Relaxed structures: Ga3AlP4

In Ga3AlP4, one P atom in 16 (site 4 of 4) was replaced by N or Si. All runs used one cell of 32 atoms, in which the atoms and the lattice relaxed.

Ga3AlP4 (P1), relaxed in r2SCAN (VASP):
32
Lattice="-5.5679 -6.3007 -1.9297 1.115 -6.3004 5.7883 -6.6837 0.0006 7.7187" pbc="T T T"
P -4.453 -5.514 0
P -5.568 -8.661 1.93
Ga -5.569 -6.299 1.929
P -7.797 -5.514 1.929
Ga -1.112 -3.15 1.93
P -3.342 -2.363 1.929
Ga -6.68 -9.45 3.86
P -2.227 -8.664 3.859
Al -8.907 -6.3 3.859
Al -2.224 -6.3 3.859
P -4.454 -5.514 3.859
Ga -4.458 -3.152 3.859
Ga -3.343 -9.453 5.788
P -5.568 -8.661 5.789
Ga -5.569 -6.298 5.789
Ga 1.114 -6.299 5.788
P -7.797 -5.513 5.789
P -1.113 -5.513 5.788
Ga -7.795 -3.149 5.79
P -3.342 -2.363 5.789
Ga -6.68 -9.45 7.719
P -8.91 -8.664 7.718
Al -8.908 -6.299 7.718
Al -2.224 -6.299 7.718
P -4.454 -5.514 7.718
Ga -4.458 -3.152 7.718
P -6.684 -2.36 7.719
P -10.022 -11.815 9.648
Ga -10.026 -9.453 9.648
P -5.568 -8.661 9.648
Ga -5.569 -6.298 9.648
P -7.797 -5.513 9.648

Ga3AlP4 (started in P1), relaxed in PBEsol (VASP) (doubtful: it relaxed to a cell whose proportions differ from the given one's by over 8%):
{"group": "Cm", "cell": {"a": 12.774, "b": 3.851, "c": 6.67, "beta": 100.03}, "sites": [["Al", "2a", 0.5, 0, 0.4997], ["Ga", "2a", 0.2498, 0.5, 0.2496], ["Ga", "2a", 0.2503, 0, 0.7506], ["Ga", "2a", 0.4999, 0.5, 0], ["P", "2a", 0.1872, 0, 0.0625], ["P", "2a", 0.188, 0.5, 0.5628], ["P", "2a", 0.4373, 0.5, 0.3118], ["P", "2a", 0.4375, 0, 0.813]]}

N substituting for P (site 4 of 4) in Ga3AlP4 (P1), 1 in 16, relaxed in r2SCAN (VASP):
32
Lattice="-5.5006 -6.2286 -1.9064 1.0996 -6.227 5.72 -6.6004 -0.0019 7.6266" pbc="T T T"
Ga -5.344 -6.139 -1.683
N -4.361 -5.462 0
Ga -5.358 -6.125 1.68
P -7.641 -5.44 1.845
P -5.475 -8.495 1.869
Ga -1.098 -3.138 1.925
P -3.32 -2.399 1.862
Ga -6.59 -9.3 3.793
Al -8.755 -6.196 3.788
P -4.395 -5.462 3.774
Ga -4.391 -3.12 3.813
P -2.222 -8.634 3.86
Al -2.178 -6.264 3.871
Ga -3.298 -9.636 5.722
P -5.457 -8.625 5.717
Ga -5.523 -6.264 5.712
P -1.008 -5.426 5.745
Ga -7.684 -3.095 5.743
P -3.299 -2.316 5.719
P -7.758 -5.451 5.78
Ga -6.643 -9.307 7.609
P -8.85 -8.481 7.623
Al -2.202 -6.251 7.593
Al -9.129 -6.111 7.629
P -4.411 -5.459 7.628
Ga -4.404 -3.118 7.632
P -6.582 -2.282 7.674
Ga -9.894 -9.348 9.523
P -5.508 -8.574 9.529
Ga -5.555 -6.238 9.545
P -7.796 -5.483 9.511
P -9.895 -11.684 9.573

N substituting for P (site 4 of 4) in Ga3AlP4 (P1), 1 in 16, relaxed in PBEsol (VASP) (doubtful: it relaxed to a cell whose proportions differ from the given one's by over 8%):
32
Lattice="-5.4914 -6.2164 -1.9025 1.0979 -6.2149 5.7078 -6.5889 -0.002 7.6099" pbc="T T T"
Ga -5.331 -6.124 -1.673
N -4.363 -5.449 0
Ga -5.344 -6.109 1.67
P -7.62 -5.426 1.837
P -5.465 -8.472 1.865
Ga -1.094 -3.133 1.922
P -3.314 -2.401 1.854
Ga -6.579 -9.277 3.783
Al -8.737 -6.18 3.778
P -4.392 -5.451 3.764
Ga -4.383 -3.113 3.804
P -2.221 -8.627 3.855
Al -2.174 -6.256 3.868
Ga -3.295 -9.626 5.711
P -5.445 -8.608 5.703
Ga -5.513 -6.253 5.698
P -0.996 -5.41 5.731
Ga -7.669 -3.085 5.731
P -3.295 -2.314 5.709
P -7.74 -5.437 5.772
Ga -6.632 -9.287 7.59
P -8.835 -8.466 7.606
Al -2.198 -6.24 7.572
Al -9.119 -6.097 7.611
P -4.408 -5.449 7.613
Ga -4.398 -3.113 7.617
P -6.571 -2.273 7.659
Ga -9.879 -9.332 9.502
P -5.497 -8.558 9.507
Ga -5.547 -6.228 9.526
P -7.782 -5.474 9.489
P -9.883 -11.663 9.553

Si substituting for P (site 4 of 4) in Ga3AlP4 (P1), 1 in 16, relaxed in r2SCAN (VASP):
32
Lattice="-5.5979 -6.3374 -1.9283 1.1025 -6.322 5.7886 -6.7033 -0.0158 7.7194" pbc="T T T"
Si -4.484 -5.537 0.001
Ga -0.017 -0.014 0.003
P -5.614 -8.719 1.949
Ga -5.609 -6.354 1.925
P -7.842 -5.551 1.95
Ga -1.123 -3.156 1.929
P -3.354 -2.355 1.938
Al -2.251 -6.318 3.84
Ga -6.723 -9.521 3.873
P -2.254 -8.676 3.851
Al -8.961 -6.353 3.868
P -4.487 -5.544 3.857
Ga -4.476 -3.179 3.852
Ga -3.358 -9.497 5.79
P -5.605 -8.691 5.791
Ga -5.595 -6.332 5.786
P -7.822 -5.554 5.778
P -1.15 -5.547 5.782
Ga -7.837 -3.187 5.781
P -3.36 -2.386 5.79
Ga -6.708 -9.511 7.719
P -8.946 -8.728 7.721
Al -8.903 -6.358 7.72
Al -2.242 -6.319 7.729
P -4.48 -5.541 7.718
Ga -4.485 -3.173 7.72
P -6.721 -2.395 7.704
P -5.603 -8.7 9.65
P -10.086 -11.884 9.655
Ga -10.081 -9.516 9.654
Ga -5.591 -6.333 9.65
P -7.81 -5.539 9.652

Si substituting for P (site 4 of 4) in Ga3AlP4 (P1), 1 in 16, relaxed in PBEsol (VASP) (doubtful: it relaxed to a cell whose proportions differ from the given one's by over 8%):
32
Lattice="-5.5848 -6.3241 -1.9228 1.1001 -6.3104 5.7767 -6.6878 -0.017 7.702" pbc="T T T"
Si -4.477 -5.526 0.002
Ga -0.018 -0.014 0.002
P -5.601 -8.701 1.946
Ga -5.595 -6.344 1.924
P -7.818 -5.537 1.949
Ga -1.12 -3.147 1.924
P -3.348 -2.356 1.932
P -2.249 -8.663 3.844
Al -2.248 -6.303 3.829
P -4.483 -5.533 3.849
Ga -4.465 -3.175 3.844
Ga -6.706 -9.503 3.866
Al -8.942 -6.342 3.862
Ga -3.353 -9.478 5.776
P -5.591 -8.672 5.779
Ga -5.581 -6.319 5.775
P -7.799 -5.541 5.768
P -1.144 -5.535 5.769
Ga -7.82 -3.182 5.768
P -3.352 -2.388 5.777
Ga -6.69 -9.493 7.703
P -8.923 -8.718 7.706
Al -8.885 -6.347 7.705
Al -2.236 -6.307 7.715
P -4.473 -5.529 7.702
Ga -4.476 -3.168 7.705
P -6.705 -2.389 7.686
P -10.068 -11.86 9.637
Ga -10.058 -9.499 9.634
P -5.589 -8.682 9.63
Ga -5.575 -6.322 9.63
P -7.785 -5.524 9.63
